Crystal record: ScLu2AlO6 (R3)

This crystal was modelled from ScGa2AlO6 (R3; itself made from Al2O3 by substitution) by replacing Ga by Lu.

PBE: plane-wave DFT (VASP), gave the structure
HSE06: hybrid DFT (VASP), at the PBE geometry
SevenNet-l3i5: machine-learned potential, relaxed for itself

Computing times, on virtual CPUs of a shared server
Method | k-points | One run
PBE (VASP) | 7×7×7 | 4 min on 2 CPUs
r2SCAN (VASP) | 7×7×7 | 23 min on 2 CPUs
HSE06 (VASP) | 4×4×4 | 17 min on 16 CPUs
SevenNet-l3i5 | n/a | 1.2 s on 1 CPU
One run is the wall time to compute the 10-atom cell from scratch, at fixed geometry with those k-points, plus any analysis of its bands, orbitals and charges, which differs between methods.

PBE (VASP): With the Lu_3 pseudopotential, Lu's bonds to O and F come out up to about 1% shorter than in all-electron runs with the same functional, and volumes up to 4% smaller.

Band gap (eV): PBE gives 4.73, HSE06 gives 6.45
Formation energy (eV/atom): PBE gives −3.412, SevenNet-l3i5 gives −3.403
Volume per atom (Å³): PBE gives 11.83, SevenNet-l3i5 gives 11.86
Bulk modulus (GPa): SevenNet-l3i5 gives 170
Harmonic-mean electron mass (m_e): PBE gives 0.718

In PBE the gap is nearly direct; the valence edge is mainly O p.

At 0 K, SevenNet-l3i5 finds no imaginary vibration in a supercell of 80 atoms.

The crystal is trigonal (R3). Its primitive cell in JSON:
{"lattice_angstrom": [[2.6794, -4.7569, -1.5469], [0.0, -4.7569, 3.0939], [-2.6794, -4.7569, -1.5469]], "species": ["O", "O", "O", "O", "O", "O", "Al", "Sc", "Lu", "Lu"], "fractional": [[0.2036, 0.9616, 0.5775], [0.4706, 0.7572, 0.0416], [0.5775, 0.2036, 0.9616], [0.9616, 0.5775, 0.2036], [0.0416, 0.4706, 0.7572], [0.7572, 0.0416, 0.4706], [0.8485, 0.8485, 0.8485], [0.1452, 0.1452, 0.1452], [0.3589, 0.3589, 0.3589], [0.6353, 0.6353, 0.6353]]}